Relaxed structures: HfSnS2Se2

In HfSnS2Se2, one S atom in 8 (next to 3 Hf) was replaced by N, F or As. All runs used one cell of 24 atoms, in which the atoms and the lattice relaxed.

N substituting for S (next to 3 Hf) in HfSnS2Se2 (P3m1), 1 in 8, relaxed in r2SCAN+D3(BJ):
{"group": "P3m1", "cell": {"a": 7.341, "c": 12.317}, "sites": [["Hf", "1c", "2/3", "1/3", 0.6138], ["Hf", "3d", 0.1533, 0.3065, 0.6102], ["N", "1a", 0, 0, 0.5561], ["S", "1a", 0, 0, 0.0009], ["S", "3d", 0.0012, 0.5006, 0.0014], ["S", "3d", 0.5003, 0.0005, 0.5034], ["Se", "1b", "1/3", "2/3", 0.7437], ["Se", "1c", "2/3", "1/3", 0.2511], ["Se", "3d", 0.1659, 0.3318, 0.2518], ["Se", "3d", 0.3399, 0.1699, 0.751], ["Sn", "1b", "1/3", "2/3", 0.1211], ["Sn", "3d", 0.3336, 0.1668, 0.1199]]}

N substituting for S (next to 3 Hf) in HfSnS2Se2 (P3m1), 1 in 8, relaxed in rVV10:
{"group": "P3m1", "cell": {"a": 7.466, "c": 12.217}, "sites": [["Hf", "1c", "2/3", "1/3", 0.6123], ["Hf", "3d", 0.1528, 0.3056, 0.6093], ["N", "1a", 0, 0, 0.5544], ["S", "1a", 0, 0, 0.9966], ["S", "3d", 0.0021, 0.501, 0.9974], ["S", "3d", 0.5001, 0.0003, 0.5015], ["Se", "1b", "1/3", "2/3", 0.746], ["Se", "1c", "2/3", "1/3", 0.2555], ["Se", "3d", 0.1653, 0.3305, 0.2568], ["Se", "3d", 0.3401, 0.17, 0.7533], ["Sn", "1b", "1/3", "2/3", 0.1219], ["Sn", "3d", 0.3337, 0.1669, 0.1195]]}

F substituting for S (next to 3 Hf) in HfSnS2Se2 (P3m1), 1 in 8, spin-polarized, relaxed in r2SCAN+D3(BJ):
{"group": "P3m1", "cell": {"a": 7.382, "c": 12.186}, "sites": [["F", "1a", 0, 0, 0.5459], ["Hf", "1c", "2/3", "1/3", 0.6177], ["Hf", "3d", 0.1691, 0.3383, 0.6188], ["S", "1a", 0, 0, 0.9988], ["S", "3d", 0.0024, 0.5012, 0.5028], ["S", "3d", 0.5, 0.0001, 0.9994], ["Se", "1b", "1/3", "2/3", 0.7489], ["Se", "1c", "2/3", "1/3", 0.2506], ["Se", "3d", 0.1652, 0.3305, 0.2516], ["Se", "3d", 0.3313, 0.1656, 0.7479], ["Sn", "1b", "1/3", "2/3", 0.1204], ["Sn", "3d", 0.3332, 0.1666, 0.1187]]}

F substituting for S (next to 3 Hf) in HfSnS2Se2 (P3m1), 1 in 8, spin-polarized, relaxed in rVV10:
{"group": "P3m1", "cell": {"a": 7.515, "c": 12.093}, "sites": [["F", "1a", 0, 0, 0.5437], ["Hf", "1c", "2/3", "1/3", 0.6171], ["Hf", "3d", 0.1692, 0.3384, 0.6179], ["S", "1a", 0, 0, 0.9944], ["S", "3d", 0.001, 0.5005, 0.9954], ["S", "3d", 0.002, 0.501, 0.5013], ["Se", "1b", "1/3", "2/3", 0.751], ["Se", "1c", "2/3", "1/3", 0.2547], ["Se", "3d", 0.1647, 0.3295, 0.2564], ["Se", "3d", 0.331, 0.1655, 0.7499], ["Sn", "1b", "1/3", "2/3", 0.1212], ["Sn", "3d", 0.3331, 0.1666, 0.1184]]}
